Relaxed structures: Pb2Sn3HgS6

In Pb2Sn3HgS6, one Sn atom in 9 (site 2 of 3) was replaced by Al, Sb or Bi. All runs used one cell of 36 atoms, in which the atoms and the lattice relaxed.

Pb2Sn3HgS6 (P1), relaxed in PBEsol:
36
Lattice="-2.0792 4.1125 8.0552 -6.7588 2.0604 -7.818 -8.8362 -6.1704 0.2406" pbc="T T T"
Pb -6.823 2.062 -7.745
Sn -10.029 0.004 -6.361
Sn -13.26 -2.055 -4.918
S -10.414 -2.051 -4.525
Sn -7.936 -2.054 -3.72
Sn -7.936 2.06 -3.721
S -4.711 2.056 -3.299
S -13.547 0 -3.06
Hg -11.188 -4.114 -2.185
Hg -11.189 0 -2.186
S -8.672 -4.11 -1.938
S -8.672 0.004 -1.939
S -8.673 4.119 -1.94
Pb -5.556 0 -1.178
Pb -14.393 -2.056 -0.939
S -2.855 -0.002 -0.599
S -11.692 -2.058 -0.359
S -11.692 2.056 -0.36
Pb -8.901 -2.054 0.313
Pb -8.902 2.061 0.311
S -5.991 -2.059 0.782
S -5.992 2.056 0.78
S -14.829 0 1.02
Sn -3.271 2.058 1.456
Sn -12.107 0.002 1.696
S -9.255 -4.111 2.304
S -9.255 0.003 2.303
S -9.256 4.118 2.301
Sn -6.502 -0.001 2.899
Sn -6.502 4.114 2.897
S -3.656 0.003 3.292
S -12.493 -2.053 3.532
Sn -10.014 -2.056 4.336
S -6.789 2.054 4.757
Hg -4.431 2.054 5.631
Pb -7.635 -0.002 6.878

Al substituting for Sn (site 2 of 3) in Pb2Sn3HgS6 (P1), 1 in 9, relaxed in PBEsol:
36
Lattice="-1.8738 3.9627 7.9745 -7.0924 2.086 -8.0464 -8.9915 -6.0903 0.0507" pbc="T T T"
Pb -7.14 2.008 -7.953
Sn -10.354 0.043 -6.581
S -7.563 0.521 -5.458
Sn -13.634 -1.971 -5.276
S -11.09 -1.687 -4.413
Sn -8.036 -1.947 -4.015
Al -8.599 1.762 -3.846
S -4.585 2.001 -3.22
Hg -11.183 -4.166 -2.684
Hg -11.549 -0.029 -2.698
S -8.178 3.673 -2.677
S -8.478 0.273 -2.087
Pb -14.549 -2.07 -1.378
Pb -5.563 0.029 -1.308
S -11.899 1.646 -0.964
S -2.777 -0.187 -0.591
S -11.785 -1.977 -0.411
Pb -9.003 2.143 -0.13
Pb -9.008 -2.054 -0.033
S -6.24 2.123 0.582
S -5.989 -2.043 0.845
S -15.027 -0.048 0.769
Sn -12.302 -0.066 1.311
Sn -3.252 1.969 1.252
S -9.539 -4.055 1.815
S -9.318 0.127 1.902
Sn -6.718 -0.006 2.68
Sn -6.461 4.032 2.682
S -12.77 -2.159 3.127
S -3.58 -0.073 3.27
Sn -9.973 -2.221 3.889
S -7.354 -1.966 4.503
S -7.337 1.947 4.625
Hg -4.262 1.968 5.288
S -10.672 -0.198 5.874
Pb -7.539 -0.086 6.68

Bi substituting for Sn (site 2 of 3) in Pb2Sn3HgS6 (P1), 1 in 9, relaxed in PBEsol:
36
Lattice="-1.8859 4.0592 7.9482 -7.0741 2.0599 -7.9656 -8.9457 -6.0994 0.0065" pbc="T T T"
Sn -10.368 0.074 -6.56
S -7.576 0.039 -5.9
Sn -13.626 -1.977 -5.258
S -10.894 -1.762 -4.369
Sn -8.022 -2.023 -3.951
Bi -8.02 2.055 -3.995
S -14.296 0.024 -3.418
S -5.273 2.077 -3.405
Hg -11.393 -0.019 -2.691
Hg -11.331 -4.1 -2.636
S -8.557 4.055 -2.127
S -8.376 0.048 -2.047
Pb -14.596 -2.007 -1.334
Pb -5.591 0.017 -1.331
S -11.679 1.812 -1.058
S -2.764 -0.068 -0.63
S -11.816 -1.929 -0.498
Pb -8.952 -2.014 -0.019
Pb -8.98 2.032 -0.044
S -6.097 -2.009 0.731
S -14.978 0.025 0.732
S -6.091 2.049 0.711
Sn -12.269 -0.093 1.329
Sn -3.323 2.049 1.34
S -9.404 -4.08 2.022
S -9.363 0.014 2.033
Sn -6.598 -0.011 2.663
Sn -6.544 4.06 2.658
S -12.763 -2.103 3.232
S -3.708 -0.043 3.162
Sn -9.917 -2.005 3.981
S -7.033 2.033 4.572
Hg -4.363 2.078 5.424
S -10.333 0.009 5.913
Pb -7.522 -0.001 6.615
Pb -10.823 -2.032 7.94
